HfSn2S3Se3 (R3)

The starting structure is that of SnS2 (P-3m1), with 1/2 of the S replaced by Se and 1/3 of the Sn replaced by Hf in one ordered arrangement.

HSE06+D3: hybrid DFT (VASP), gave the structure
r2SCAN+D3(BJ): meta-GGA DFT (our DFT code), relaxed for itself
PET-MAD-S 1.6+D3(BJ): machine-learned potential, relaxed for itself

Computing times, on virtual CPUs of a shared AMD EPYC server
Method | k-points | One run
HSE06+D3 (VASP) | 3×3×3 | not given
r2SCAN+D3(BJ) (our DFT code) | 5×5×5 | 88 s on 1 CPU
r2SCAN+D3(BJ)-ATM (our DFT code) | 5×5×5 | 46 s on 1 CPU
HSEsol (our DFT code) | 3×3×3 | 69 s on 1 CPU
PET-MAD-S 1.6+D3(BJ) | n/a | under 1 s on 1 CPU
One run is the wall time to compute the 9-atom cell from scratch, at fixed geometry with those k-points, plus any analysis of its bands, orbitals and charges, which differs between methods. Semilocal runs correct the energies, forces and stresses of HSE06+D3 (VASP) and HSEsol (our DFT code) for a coarse k-mesh, and a single run's time leaves them out.

The formation energy's elemental references include the S8 molecule. HSE06+D3 (VASP): In tests on layered crystals, this functional mostly had a layer's own lattice within 1%, but put the layers 2 to 3% too far apart. The HSE06+D3 k-mesh is coarse, which can put its gap about 0.05 eV off.

Property | Method and value
Band gap (eV) | HSE06+D3 gives 1.17, r2SCAN+D3(BJ) gives 0.72
Formation energy (eV/atom) | r2SCAN+D3(BJ) gives −0.855, PET-MAD-S 1.6+D3(BJ) gives −0.877
Volume per atom (Å³) | HSE06+D3 gives 25.20, r2SCAN+D3(BJ) gives 24.77, PET-MAD-S 1.6+D3(BJ) gives 24.34
Bulk modulus (GPa) | PET-MAD-S 1.6+D3(BJ) gives 35

In HSE06+D3 the gap is indirect; the valence edge is mainly Se p. LDA in the program GPAW disagrees on the band gap, giving 0.31 eV. Local-orbital LDA in the program PySCF disagrees on the band gap, giving 0.32 eV.

At 0 K, rVV10 in our DFT code finds no imaginary vibration at the zone centre.

The crystal is trigonal (R3). Its primitive cell in POSCAR format:
HfSn2S3Se3
1.0
0 3.7292 -6.2774
3.2296 -1.8646 -6.2774
-3.2296 -1.8646 -6.2774
S Se Sn Hf
3 3 2 1
Direct
0.266 0.5783 0.9226
0.5783 0.9226 0.266
0.9226 0.266 0.5783
0.0807 0.763 0.3993
0.3993 0.0807 0.763
0.763 0.3993 0.0807
0.3365 0.3365 0.3365
0.6696 0.6696 0.6696
0.9839 0.9839 0.9839